Relaxed structures: Sn2GeSiO8

In Sn2GeSiO8, every Sn atom was replaced by Zr, Hf or W. Each began in the structure of Sn2GeSiO8, and the atoms and the lattice relaxed within its symmetry.

Sn2GeSiO8 (C2), relaxed in PBE (CP2K):
{"group": "C2", "cell": {"a": 7.302, "b": 7.232, "c": 7.774, "beta": 90.39}, "sites": [["Ge", "2a", 0, 0.3269, 0], ["O", "4c", 0.013, 0.2049, 0.1983], ["O", "4c", 0.0185, 0.7906, 0.3213], ["O", "4c", 0.183, 0.5417, 0.5288], ["O", "4c", 0.1981, 0.4669, 0.9693], ["Si", "2b", 0, 0.6709, 0.5], ["Sn", "4c", 0.1806, 0.997, 0.2559]]}

Zr2GeSiO8 (C2), relaxed in PBE (CP2K):
{"group": "C2", "cell": {"a": 8.408, "b": 8.421, "c": 8.423, "beta": 90.07}, "sites": [["Ge", "2a", 0, 0.2573, 0], ["O", "4c", 0.1006, 0.1387, 0.1396], ["O", "4c", 0.1113, 0.6293, 0.6127], ["O", "4c", 0.1153, 0.8557, 0.3913], ["O", "4c", 0.1362, 0.3767, 0.8961], ["Si", "2b", 0, 0.7426, 0.5], ["Zr", "4c", 0.2429, 0.9996, 0.2588]]}

Hf2GeSiO8 (C2), relaxed in PBE (CP2K):
{"group": "C2", "cell": {"a": 8.281, "b": 8.31, "c": 8.286, "beta": 90.07}, "sites": [["Ge", "2a", 0, 0.2638, 0], ["Hf", "4c", 0.2364, 0.9995, 0.2566], ["O", "4c", 0.0888, 0.1434, 0.1503], ["O", "4c", 0.1145, 0.8501, 0.3869], ["O", "4c", 0.1148, 0.6219, 0.6129], ["O", "4c", 0.1472, 0.3852, 0.9078], ["Si", "2b", 0, 0.7361, 0.5]]}
